Orthorhombic Ta2NbMoSe8 from first principles

The starting structure is that of MoSe2 (P6_3/mmc), with 1/2 of the Mo replaced by Ta and 1/4 of the Mo replaced by Nb in one ordered arrangement.

How was it computed?
We optimised the atoms and lattice with plane-wave PBE+D3(BJ) in VASP, keeping the symmetry.

Computing times, on virtual CPUs of a shared server
Method | k-points | One run
PBE+D3(BJ) (VASP) | 9×9×9 | 3.1 min on 12 CPUs
r2SCAN+rVV10 (VASP) | 9×9×9 | 8.6 min on 16 CPUs
One run is the wall time to compute the 12-atom cell from scratch, at fixed geometry with those k-points, plus any analysis of its bands, orbitals and charges, which differs between methods.

The density of states is a broadened average over interpolated bands, and can be 20% or more from the value at the Fermi level itself. The orbitals' densities at the program's own Fermi level add up to more than the PBE+D3(BJ) density of states. Two such values in three are over 10% too low, and some by half. The k-mesh alone can make changes of about 3% in the density of states, so its trend here is hardly resolved.

What does the calculation predict?
Property | PBE+D3(BJ)
Formation energy (eV/atom) | −0.775
Volume per atom (Å³) | 20.91
Density of states within 0.4 eV of E_F (states/eV per atom) | 0.58

It has no band gap in PBE+D3(BJ), and the states at the Fermi level are mainly Ta d and Se p.

Where are the atoms?
Orthorhombic, Imm2 (No. 44), with a = 3.390 Å, b = 25.200 Å, c = 5.873 Å
Se 4d (0, 0.0651, 0.330), 4d (0, 0.3173, 0.666), 4d (0, 0.1828, 0.666), 4d (0, 0.4334, 0.338)
Nb 2a (0, 0, 0.671)
Mo 2b (1/2, 0, 0.164)
Ta 4d (0, 1/4, 0.333)